Relaxed structures: In4AlN2As3

In In4AlN2As3, one In atom in 12 (next to 4 As) was replaced by Si, Cd or Sn. All runs used one cell of 30 atoms, in which the atoms and the lattice relaxed.

In4AlN2As3 (Cm), relaxed in r2SCAN (our DFT code):
{"group": "Cm", "cell": {"a": 6.8, "b": 3.927, "c": 16.409, "beta": 97.92}, "sites": [["Al", "2a", 0.1592, 0, 0.4777], ["As", "2a", 0.0966, 0.5, 0.79], ["As", "2a", 0.3076, 0.5, 0.4229], ["As", "2a", 0.3972, 0, 0.1911], ["In", "2a", 0.0428, 0.5, 0.6286], ["In", "2a", 0.2544, 0.5, 0.2626], ["In", "2a", 0.3429, 0, 0.0288], ["In", "2a", 0.4537, 0.5, 0.8613], ["N", "2a", 0.1975, 0, 0.5925], ["N", "2a", 0.4981, 0.5, 0.9944]]}

In4AlN2As3 (Cm), relaxed in PBEsol (our DFT code):
{"group": "Cm", "cell": {"a": 6.765, "b": 3.905, "c": 16.426, "beta": 97.92}, "sites": [["Al", "2a", 0.1593, 0, 0.4782], ["As", "2a", 0.0964, 0.5, 0.7894], ["As", "2a", 0.3074, 0.5, 0.4226], ["As", "2a", 0.3967, 0, 0.1905], ["In", "2a", 0.0428, 0.5, 0.6282], ["In", "2a", 0.2544, 0.5, 0.2631], ["In", "2a", 0.3428, 0, 0.028], ["In", "2a", 0.454, 0.5, 0.8621], ["N", "2a", 0.1978, 0, 0.5932], ["N", "2a", 0.4983, 0.5, 0.9946]]}

In4AlN2As3 (Cm), relaxed in GAM (VASP):
{"group": "Cm", "cell": {"a": 6.982, "b": 4.032, "c": 16.764, "beta": 97.97}, "sites": [["Al", "2a", 0.3411, 0.5, 0.5233], ["As", "2a", 0.1022, 0.5, 0.8067], ["As", "2a", 0.1923, 0, 0.5768], ["As", "2a", 0.403, 0, 0.2087], ["In", "2a", 0.0465, 0, 0.1394], ["In", "2a", 0.1565, 0.5, 0.9696], ["In", "2a", 0.2459, 0, 0.7378], ["In", "2a", 0.457, 0, 0.3708], ["N", "2a", 0.0022, 0, 0.0067], ["N", "2a", 0.3034, 0.5, 0.4101]]}

In4AlN2As3 (Cm), relaxed in HSE06 (our DFT code):
{"group": "Cm", "cell": {"a": 6.793, "b": 3.923, "c": 16.384, "beta": 97.92}, "sites": [["Al", "2a", 0.3406, 0.5, 0.5219], ["As", "2a", 0.1029, 0.5, 0.8089], ["As", "2a", 0.1924, 0, 0.5772], ["As", "2a", 0.4033, 0, 0.21], ["In", "2a", 0.0463, 0, 0.1389], ["In", "2a", 0.1571, 0.5, 0.9711], ["In", "2a", 0.2458, 0, 0.7377], ["In", "2a", 0.4572, 0, 0.3713], ["N", "2a", 0.002, 0, 0.006], ["N", "2a", 0.3024, 0.5, 0.4071]]}

Si substituting for In (next to 4 As) in In4AlN2As3 (Cm), 1 in 12, relaxed in r2SCAN (our DFT code):
30
Lattice="-5.8668 -3.3872 0.0012 5.8666 -3.3868 -0.0006 1.9532 1.1277 16.115" pbc="T T T"
In 0.019 -4.528 0.455
In -1.971 -1.138 0.455
In 1.955 -1.107 0.454
As 0.135 -4.595 3.179
As -2.092 -1.208 3.18
As 1.954 -0.972 3.178
Si -3.912 -2.259 4.154
In -0.001 -2.259 4.262
In 3.91 -2.258 4.261
As -3.913 -2.259 6.572
As 0 -2.26 6.83
As 3.91 -2.257 6.83
Al -1.978 -3.374 7.659
Al 1.956 -3.413 7.658
Al 0.018 0.01 7.658
N -1.998 -3.363 9.513
N 1.955 -3.435 9.512
N 0.038 0.022 9.512
In -0.001 -4.517 10.118
In -1.958 -1.131 10.132
In 1.954 -1.129 10.118
As -0.01 -4.514 12.732
As 1.952 -1.138 12.731
As -1.95 -1.126 12.756
In -3.922 -2.264 13.883
In 0.007 -2.265 13.901
In 3.908 -2.248 13.9
N 0.013 -2.268 16.081
N 3.909 -2.242 16.08
N 1.939 1.12 16.067

Si substituting for In (next to 4 As) in In4AlN2As3 (Cm), 1 in 12, relaxed in PBEsol (our DFT code):
30
Lattice="-5.8385 -3.3709 0.0018 5.8383 -3.3705 -0.0009 1.9424 1.1214 16.115" pbc="T T T"
In 0.019 -4.506 0.454
In -1.961 -1.132 0.455
In 1.946 -1.101 0.453
As 0.129 -4.571 3.167
As -2.078 -1.2 3.168
As 1.944 -0.974 3.166
Si -3.894 -2.248 4.152
In -0.001 -2.248 4.264
In 3.891 -2.247 4.263
As -3.896 -2.249 6.564
As -0.001 -2.249 6.826
As 3.89 -2.247 6.826
Al -1.974 -3.355 7.664
Al 1.946 -3.402 7.663
Al 0.022 0.013 7.663
N 1.945 -3.417 9.525
N -1.986 -3.349 9.526
N 0.035 0.02 9.525
In -0.007 -4.493 10.104
In -1.944 -1.122 10.119
In 1.944 -1.13 10.103
As -0.011 -4.492 12.724
As -1.943 -1.122 12.749
As 1.943 -1.133 12.723
In -3.905 -2.255 13.901
In 0.006 -2.255 13.917
In 3.889 -2.238 13.916
N 0.012 -2.257 16.087
N 3.889 -2.231 16.087
N 1.929 1.113 16.074

Si substituting for In (next to 4 As) in In4AlN2As3 (Cm), 1 in 12, relaxed in GAM (VASP):
30
Lattice="-6.0106 -3.4702 0.0007 6.0098 -3.4688 -0.0004 2.002 1.1558 16.4661" pbc="T T T"
In 0.025 -4.641 0.483
In -2.027 -1.17 0.485
In 2.004 -1.127 0.483
As 0.162 -4.721 3.294
As -2.168 -1.252 3.296
As 2.002 -0.968 3.294
Si -4.008 -2.314 4.275
In 0 -2.314 4.357
In 4.006 -2.312 4.357
As -4.009 -2.314 6.722
As 0 -2.314 6.985
As 4.006 -2.312 6.985
Al -2.016 -3.462 7.815
Al 2.003 -3.484 7.815
Al 0.009 0.005 7.815
N 2.002 -3.53 9.68
N -2.056 -3.44 9.681
N 0.051 0.029 9.68
In 0.023 -4.641 10.344
In 2.002 -1.128 10.343
In -2.03 -1.172 10.357
As -0.007 -4.622 13.021
As -2.003 -1.156 13.044
As 2.004 -1.164 13.02
In -4.019 -2.321 14.169
In 0.008 -2.317 14.177
In 4.007 -2.304 14.176
N 0.012 -2.321 16.4
N 4.006 -2.297 16.4
N 1.989 1.148 16.394

Si substituting for In (next to 4 As) in In4AlN2As3 (Cm), 1 in 12, relaxed in HSE06 (our DFT code):
30
Lattice="-5.8596 -3.383 0.0009 5.8596 -3.383 -0.0004 1.9514 1.1266 16.0986" pbc="T T T"
In 0.019 -4.523 0.447
In -1.97 -1.137 0.447
In 1.952 -1.105 0.447
As 0.134 -4.589 3.173
As -2.088 -1.206 3.173
As 1.952 -0.972 3.173
Si -3.907 -2.256 4.15
In -0.001 -2.256 4.257
In 3.906 -2.256 4.256
As -3.908 -2.256 6.564
As 0 -2.257 6.823
As 3.905 -2.255 6.823
Al -1.975 -3.37 7.66
Al 1.954 -3.409 7.66
Al 0.018 0.011 7.66
N -1.994 -3.359 9.511
N 1.953 -3.43 9.511
N 0.038 0.022 9.511
In 0.001 -4.513 10.111
In -1.957 -1.13 10.125
In 1.952 -1.126 10.111
As -0.008 -4.509 12.72
As -1.947 -1.124 12.744
As 1.95 -1.135 12.72
In -3.915 -2.261 13.866
In 0.007 -2.263 13.881
In 3.904 -2.245 13.881
N 1.937 1.119 16.045
N 0.013 -2.265 16.056
N 3.905 -2.239 16.056

Cd substituting for In (next to 4 As) in In4AlN2As3 (Cm), 1 in 12, relaxed in r2SCAN (our DFT code):
30
Lattice="-5.8412 -3.3724 0.0009 5.8414 -3.3727 -0.0005 1.945 1.1229 16.3934" pbc="T T T"
In -0.004 -4.493 0.475
In -1.943 -1.122 0.475
In 1.949 -1.13 0.475
As 0.075 -4.54 3.106
As -2.024 -1.168 3.106
As 1.947 -1.038 3.106
In -0.001 -2.248 4.27
In 3.894 -2.249 4.27
Cd -3.895 -2.249 4.515
As -0.001 -2.249 6.896
As 3.893 -2.249 6.895
As -3.896 -2.249 7.039
Al -1.936 -3.38 7.843
Al 1.946 -3.359 7.843
Al -0.014 -0.008 7.843
N -1.926 -3.386 9.716
N 1.946 -3.347 9.715
N -0.024 -0.014 9.715
In 0.003 -4.5 10.298
In -1.953 -1.127 10.299
In 1.946 -1.12 10.298
As 0.003 -4.5 12.929
As -1.953 -1.128 12.929
As 1.945 -1.12 12.928
In -3.896 -2.249 14.134
In -0.002 -2.249 14.122
In 3.893 -2.249 14.121
N -3.896 -2.249 16.288
N -0.001 -2.249 16.279
N 3.893 -2.249 16.278

Cd substituting for In (next to 4 As) in In4AlN2As3 (Cm), 1 in 12, relaxed in PBEsol (our DFT code):
30
Lattice="-5.8065 -3.3524 -0.0001 5.8066 -3.3525 0.0001 1.9357 1.1176 16.408" pbc="T T T"
In -0.005 -4.467 0.47
In -1.934 -1.117 0.471
In 1.936 -1.123 0.47
As 0.106 -4.531 3.103
As -2.043 -1.18 3.103
As 1.936 -0.995 3.103
In 0 -2.234 4.256
In 3.872 -2.235 4.256
Cd -3.872 -2.235 4.566
As 0.001 -2.235 6.876
As 3.872 -2.235 6.876
As -3.871 -2.235 7.064
Al -1.911 -3.365 7.854
Al 1.936 -3.325 7.854
Al -0.023 -0.013 7.854
N -1.909 -3.367 9.733
N 1.936 -3.323 9.733
N -0.025 -0.014 9.733
In 0.009 -4.474 10.297
In -1.943 -1.122 10.299
In 1.936 -1.108 10.297
As 0.006 -4.473 12.929
As -1.941 -1.121 12.933
As 1.936 -1.11 12.929
In 0.001 -2.236 14.148
In 3.871 -2.233 14.148
In -3.872 -2.236 14.163
N -3.874 -2.236 16.31
N 0.001 -2.236 16.298
N 3.87 -2.234 16.298

Cd substituting for In (next to 4 As) in In4AlN2As3 (Cm), 1 in 12, relaxed in GAM (VASP):
30
Lattice="-6.0037 -3.4663 0.0008 6.0039 -3.4666 -0.0004 1.9995 1.1544 16.7503" pbc="T T T"
In -0.005 -4.617 0.49
In -1.996 -1.152 0.49
In 2.003 -1.162 0.49
As 0.054 -4.654 3.193
As -2.059 -1.188 3.193
As 2 -1.093 3.192
In -0.001 -2.312 4.373
In 4.001 -2.312 4.372
Cd -4.004 -2.312 4.592
As -0.001 -2.311 7.072
As 4.002 -2.312 7.072
As -4.004 -2.311 7.196
Al -1.997 -3.47 8.015
Al 2 -3.461 8.015
Al -0.006 -0.004 8.015
N -1.979 -3.481 9.899
N 2 -3.44 9.899
N -0.024 -0.014 9.899
In -0.006 -4.619 10.539
In -1.997 -1.153 10.538
In 2.001 -1.162 10.539
As 0.003 -4.625 13.232
As -2.006 -1.158 13.231
As 2 -1.152 13.232
In -4.003 -2.311 14.415
In -0.002 -2.311 14.406
In 4.001 -2.312 14.405
N -4.002 -2.311 16.612
N -0.002 -2.311 16.605
N 4.001 -2.313 16.605

Cd substituting for In (next to 4 As) in In4AlN2As3 (Cm), 1 in 12, relaxed in HSE06 (our DFT code):
30
Lattice="-5.8343 -3.3684 0.0002 5.8342 -3.3683 -0.0001 1.9443 1.1225 16.3735" pbc="T T T"
In -0.004 -4.487 0.468
In -1.941 -1.121 0.468
In 1.946 -1.128 0.468
As 0.079 -4.536 3.095
As -2.025 -1.169 3.095
As 1.945 -1.031 3.095
In 0 -2.245 4.258
In 3.89 -2.246 4.258
Cd -3.89 -2.246 4.518
As 0 -2.246 6.884
As 3.889 -2.246 6.884
As -3.89 -2.246 7.042
Al -1.93 -3.377 7.843
Al 1.945 -3.352 7.843
Al -0.015 -0.009 7.844
N -1.921 -3.382 9.713
N 1.944 -3.341 9.713
N -0.024 -0.014 9.713
In 0.004 -4.494 10.292
In -1.949 -1.125 10.293
In 1.944 -1.118 10.292
As 0.004 -4.494 12.914
As -1.95 -1.126 12.916
As 1.944 -1.118 12.914
In -3.89 -2.246 14.109
In 0 -2.246 14.097
In 3.889 -2.245 14.097
N 3.889 -2.244 16.25
N -3.891 -2.246 16.259
N 0.001 -2.246 16.25

Sn substituting for In (next to 4 As) in In4AlN2As3 (Cm), 1 in 12, relaxed in r2SCAN (our DFT code):
30
Lattice="-5.9085 -3.4113 0.0005 5.9082 -3.4107 -0.0002 1.9685 1.1365 16.2576" pbc="T T T"
In 0.007 -4.552 0.4
In -1.975 -1.14 0.401
In 1.97 -1.129 0.4
As -0.015 -4.54 3.112
As 1.969 -1.154 3.112
As -1.955 -1.129 3.112
Sn -3.939 -2.274 4.21
In 0 -2.274 4.314
In 3.939 -2.274 4.314
As -3.94 -2.275 6.848
As -0.001 -2.275 6.902
As 3.938 -2.274 6.902
Al -1.965 -3.415 7.785
Al 1.969 -3.405 7.785
Al -0.007 -0.004 7.785
N -1.985 -3.403 9.639
N 1.969 -3.428 9.638
N 0.014 0.008 9.638
In 0.002 -4.55 10.239
In -1.973 -1.139 10.242
In 1.969 -1.134 10.238
As -0.003 -4.548 12.854
As -1.969 -1.137 12.86
As 1.968 -1.14 12.854
In -3.942 -2.276 13.986
In 0.001 -2.276 13.99
In 3.938 -2.272 13.99
N -3.942 -2.276 16.168
N 0.002 -2.276 16.171
N 3.938 -2.271 16.171

Sn substituting for In (next to 4 As) in In4AlN2As3 (Cm), 1 in 12, relaxed in PBEsol (our DFT code):
30
Lattice="-5.8796 -3.3946 0.0013 5.8792 -3.3938 -0.0006 1.9573 1.13 16.2573" pbc="T T T"
In 0.007 -4.529 0.401
In -1.965 -1.135 0.401
In 1.96 -1.123 0.4
As -0.022 -4.513 3.103
As 1.96 -1.157 3.102
As -1.937 -1.119 3.103
Sn -3.919 -2.263 4.207
In 0 -2.263 4.319
In 3.92 -2.262 4.318
As -3.922 -2.264 6.842
As -0.002 -2.264 6.898
As 3.917 -2.263 6.897
Al -1.958 -3.397 7.789
Al 1.958 -3.391 7.788
Al -0.006 -0.004 7.788
N 1.958 -3.411 9.65
N 0.012 0.007 9.65
N -1.975 -3.387 9.651
In -0.001 -4.527 10.224
In -1.962 -1.133 10.227
In 1.958 -1.131 10.223
As -0.005 -4.526 12.845
As 1.957 -1.135 12.844
As -1.961 -1.132 12.85
In -3.924 -2.266 14.002
In -0.001 -2.266 14.007
In 3.917 -2.262 14.006
N -3.924 -2.266 16.175
N 0 -2.266 16.178
N 3.917 -2.261 16.177

Sn substituting for In (next to 4 As) in In4AlN2As3 (Cm), 1 in 12, relaxed in GAM (VASP):
30
Lattice="-6.0638 -3.5009 -0.0001 6.0631 -3.4998 0 2.0214 1.1671 16.6258" pbc="T T T"
In 0.008 -4.672 0.427
In -2.028 -1.171 0.427
In 2.021 -1.157 0.427
As -0.007 -4.663 3.224
As -2.013 -1.162 3.224
As 2.021 -1.174 3.224
Sn -4.041 -2.333 4.317
In 0.001 -2.334 4.414
In 4.042 -2.332 4.414
As -4.043 -2.334 7.018
As -0.001 -2.334 7.071
As 4.041 -2.333 7.071
Al -2.012 -3.506 7.956
Al 2.02 -3.489 7.956
Al -0.011 -0.006 7.956
N -2.042 -3.49 9.821
N 2.02 -3.523 9.821
N 0.019 0.011 9.821
In 0.011 -4.674 10.48
In -2.034 -1.174 10.483
In 2.021 -1.153 10.48
As -0.002 -4.666 13.159
As -2.019 -1.166 13.163
As 2.021 -1.168 13.159
In -4.044 -2.335 14.277
In 0.002 -2.335 14.279
In 4.042 -2.331 14.279
N -4.044 -2.335 16.501
N 0.002 -2.334 16.503
N 4.042 -2.331 16.503

Sn substituting for In (next to 4 As) in In4AlN2As3 (Cm), 1 in 12, relaxed in HSE06 (our DFT code):
30
Lattice="-5.9005 -3.4067 0.0005 5.9006 -3.4067 -0.0002 1.9658 1.135 16.244" pbc="T T T"
In 0.007 -4.546 0.396
In -1.973 -1.139 0.396
In 1.967 -1.127 0.395
As -0.013 -4.535 3.109
As 1.967 -1.151 3.109
As -1.954 -1.128 3.109
Sn -3.934 -2.271 4.207
In 0 -2.271 4.309
In 3.933 -2.271 4.309
As -3.934 -2.272 6.838
As 0 -2.272 6.896
As 3.933 -2.271 6.895
Al -1.961 -3.41 7.787
Al 1.967 -3.4 7.787
Al -0.007 -0.004 7.787
N -1.982 -3.398 9.637
N 1.966 -3.424 9.637
N 0.014 0.008 9.637
In 0.002 -4.544 10.231
In -1.97 -1.138 10.234
In 1.966 -1.133 10.231
As -0.003 -4.542 12.844
As -1.966 -1.135 12.849
As 1.966 -1.138 12.844
In -3.937 -2.273 13.972
In 0.001 -2.273 13.976
In 3.933 -2.269 13.976
N -3.937 -2.273 16.149
N 0.002 -2.273 16.152
N 3.933 -2.269 16.151
